Crystal record: Hf2TiNb2C2N3 (Imm2)

This crystal was derived from Ti3Nb2C2N3 (Imm2; itself made from TiN by substitution) by replacing 66.7% of the Ti by Hf in an ordered pattern.

r2SCAN: meta-GGA DFT (VASP), gave the structure
PET-OMat-S: machine-learned potential, relaxed for itself

Computing times, on virtual CPUs of a shared server
Method | k-points | One run
r2SCAN (VASP) | 11×11×11 | 3.7 min on 12 CPUs
r2SCAN+rVV10 (VASP) | 11×11×11 | 12 min on 8 CPUs
PET-OMat-S | n/a | under 1 s on 1 CPU
One run is the wall time to compute the 10-atom cell from scratch, at fixed geometry with those k-points, plus any analysis of its bands, orbitals and charges, which differs between methods.

The density of states is a broadened average over interpolated bands, and can be 20% or more from the value at the Fermi level itself. The formation energy's elemental references include diamond-cubic C.

The crystal is orthorhombic (Imm2). Its primitive cell in extended XYZ format, in Å:
10
Lattice="-3.1587 0 0 0 -4.4326 0 1.5793 2.2163 7.9384" pbc="T T T"
C 0 -2.216 0.042
C -1.579 0 1.578
N 0 -2.216 3.139
N -1.579 0 4.769
N 0 -2.216 6.331
Ti -1.579 -2.216 1.559
Hf 0 0 3.142
Hf 0 0 6.38
Nb 0 0 0.068
Nb -1.579 -2.216 4.745

At 0 K, PET-OMat-S finds it unstable, with imaginary vibration in a supercell of 80 atoms (down to 146i cm⁻¹). Its r2SCAN energy of mixing from Ti3Nb2C2N3 and Hf3Nb2C2N3 in the Imm2 structure is +5 meV/atom.

Property | r2SCAN | PET-OMat-S
Formation energy (eV/atom) | −1.395 | −1.205
Volume per atom (Å³) | 11.11 | 11.30
Bulk modulus (GPa) | n/a | 256
Density of states within 0.4 eV of E_F (states/eV per atom) | 0.38 | n/a

It has no band gap in r2SCAN.